Relaxed structures: Zn3S2Se

Films of Zn3S2Se with (11-20) faces were cut to different thicknesses. Each has the bulk's composition, and bare surfaces. Indices refer to the conventional cell of the ordered crystal (P3m1). On the cubic axes of the simpler crystal in which S and Se aren't told apart, (11-20) is of the type {110}. The in-plane lattice was held at the bulk's, and all atoms relaxed.

The (11-20) surface of Zn3S2Se (P3m1), 3.9 Å film, relaxed in PBEsol (VASP):
12
Lattice="9.4502 0 0 0 6.6756 0 0 0 14.9272" pbc="T T F"
Se 5.397 5.735 6.195
S 8.556 1.307 6.404
S 2.228 3.475 6.406
Zn 3.234 5.367 7.138
Zn 6.449 0.972 7.167
Zn 0.123 3.172 7.177
Zn 3.234 2.029 7.789
Zn 6.449 4.31 7.76
Zn 0.123 6.51 7.75
S 2.228 0.137 8.522
S 8.556 4.644 8.523
Se 5.397 2.397 8.732

The (11-20) surface of Zn3S2Se (P3m1), 5.8 Å film, relaxed in PBEsol (VASP):
18
Lattice="9.4502 0 0 0 6.6756 0 0 0 16.8544" pbc="T T F"
Se 5.502 5.543 6.25
S 8.694 1.153 6.42
S 2.291 3.384 6.424
Zn 6.499 0.928 6.844
Zn 0.109 3.168 6.928
Zn 3.224 5.381 6.909
S 2.259 0.13 8.427
Zn 9.358 0.156 8.427
Zn 2.949 2.385 8.427
Se 5.407 2.356 8.427
S 8.577 4.605 8.427
Zn 6.226 4.66 8.427
Zn 0.109 3.168 9.927
Zn 3.224 5.381 9.945
Zn 6.499 0.928 10.01
S 8.694 1.153 10.435
S 2.291 3.384 10.43
Se 5.502 5.543 10.604

The (11-20) surface of Zn3S2Se (P3m1), 7.7 Å film, relaxed in PBEsol (VASP):
24
Lattice="9.4502 0 0 0 6.6756 0 0 0 18.7815" pbc="T T F"
Se 5.483 5.559 6.17
S 8.692 1.155 6.407
S 2.303 3.379 6.419
Zn 6.515 0.881 6.918
Zn 0.151 3.125 7.028
Zn 3.26 5.343 7.005
Zn 6.296 4.579 8.226
Zn 9.385 0.092 8.321
Zn 3.006 2.308 8.32
S 2.271 0.085 8.487
Se 5.447 2.314 8.486
S 8.618 4.558 8.489
S 8.618 1.22 10.292
S 2.271 3.423 10.294
Se 5.447 5.651 10.296
Zn 9.385 3.43 10.461
Zn 3.006 5.646 10.461
Zn 6.296 1.242 10.555
Zn 3.26 2.005 11.777
Zn 0.151 6.463 11.753
Zn 6.515 4.218 11.864
S 2.303 0.041 12.363
S 8.692 4.493 12.374
Se 5.483 2.222 12.612
